Relaxed structures from a DFT study of 3C-SiC (F-43m) with Te on 3.7% of the Si sites (1.8×10²¹ cm⁻³); periodic array of neutral dopants, at the undoped r2SCAN lattice

They can include metastable forms, forms that only their symmetry keeps from distorting, and reference structures, such as a clean host or a free molecule. Many lattices were held, and may come from another functional.

A doped cell (Si26C27Te), relaxed in r2SCAN on the undoped crystal's lattice:
{"group": "R3m", "cell": {"a": 9.242, "c": 22.638}, "sites": [["C", "3a", 0, 0, 0.0861], ["C", "3a", 0, 0, 0.4164], ["C", "3a", 0, 0, 0.7505], ["C", "9b", 0.0847, 0.5424, 0.6375], ["C", "9b", 0.1108, 0.5554, 0.3057], ["C", "9b", 0.1108, 0.2217, 0.3048], ["C", "9b", 0.2212, 0.1106, 0.1938], ["C", "9b", 0.2217, 0.4434, 0.5282], ["C", "9b", 0.2221, 0.1111, 0.5278], ["C", "18c", 0.0001, 0.3337, 0.0835], ["Si", "3a", 0, 0, 0.3332], ["Si", "3a", 0, 0, 0.6671], ["Si", "9b", 0.1096, 0.5548, 0.5538], ["Si", "9b", 0.1106, 0.2213, 0.5555], ["Si", "9b", 0.1107, 0.5554, 0.8883], ["Si", "9b", 0.2205, 0.4411, 0.778], ["Si", "9b", 0.2216, 0.1108, 0.4445], ["Si", "9b", 0.2222, 0.4444, 0.4449], ["Si", "18c", 0.0073, 0.3344, 0.3342], ["Te", "3a", 0, 0, 0.9923]]}

A doped cell (Si26C27Te), relaxed in r2SCAN on the undoped crystal's lattice:
{"group": "F-43m", "cell": {"a": 13.07}, "sites": [["C", "4c", 0.25, 0.25, 0.25], ["C", "16e", 0.0834, 0.0834, 0.5834], ["C", "16e", 0.0905, 0.0905, 0.9095], ["C", "24g", 0.0839, 0.25, 0.75], ["C", "48h", 0.0832, 0.0832, 0.2501], ["Si", "16e", 0.1665, 0.1665, 0.6665], ["Si", "16e", 0.1667, 0.1667, 0.3333], ["Si", "24f", 0, 0, 0.3339], ["Si", "48h", 0.0016, 0.1695, 0.1695], ["Te", "4a", 0, 0, 0]]}
